Orthorhombic InAu2Bi from first principles

This crystal was built from InAu2Sb (Amm2) by replacing Sb by Bi.

Structure relaxed by r2SCAN in the program VASP. Relaxed separately: PBEsol (VASP), the machine-learned potential PET-OMAD-S and BEEF-vdW (VASP).

Computing times, on virtual CPUs of a shared Intel Xeon server
Method | k-points | One run
r2SCAN (VASP) | 9×10×10 | not given
r2SCAN (GPAW) | 9×10×10 | 3.2 min on 8 CPUs
PBEsol (VASP) | 9×10×10 | not given
BEEF-vdW (VASP) | 9×10×10 | not given
r2SCAN+D4 (VASP) | 9×10×10 | not given
HSE06 (VASP) | 8×10×10 | not given
PET-OMAD-S | n/a | under 1 s on 1 CPU
One run is the wall time to compute the 4-atom cell from scratch, at fixed geometry with those k-points, plus any analysis of its bands, orbitals and charges, which differs between methods. HSE06 (VASP) takes its exact exchange from every second k-point along each axis.

BEEF-vdW is a GGA with nonlocal correlation for dispersion forces, fitted with surface chemistry in mind. The density of states is a broadened average over interpolated bands, and can be 20% or more from the value at the Fermi level itself. The k-mesh alone can make changes of about 3% in the density of states, so its trend here is hardly resolved.

The crystal is orthorhombic (Amm2). Its primitive cell in POSCAR format:
InAu2Bi
1.0
4.1745 0 0
0 2.0215 5.4518
0 -2.0215 5.4518
In Bi Au
1 1 2
Direct
0 0.261 0.261
0.5 0.5474 0.5474
0 0.9955 0.9955
0.5 0.8096 0.8096

At 0 K, PET-OMAD-S finds a vibration that is very soft or unstable.

Property | Method and value
Formation energy (eV/atom) | r2SCAN gives −0.112, PBEsol gives −0.126, PET-OMAD-S gives −0.117, BEEF-vdW gives −0.101
Volume per atom (Å³) | r2SCAN gives 23.00, PBEsol gives 22.29, PET-OMAD-S gives 22.14, BEEF-vdW gives 24.76
Bulk modulus (GPa) | PET-OMAD-S gives 82
Density of states within 0.4 eV of E_F (states/eV per atom) | r2SCAN gives 0.37, PBEsol gives 0.38, BEEF-vdW gives 0.42

It has no band gap in r2SCAN. It has none in HSE06 either.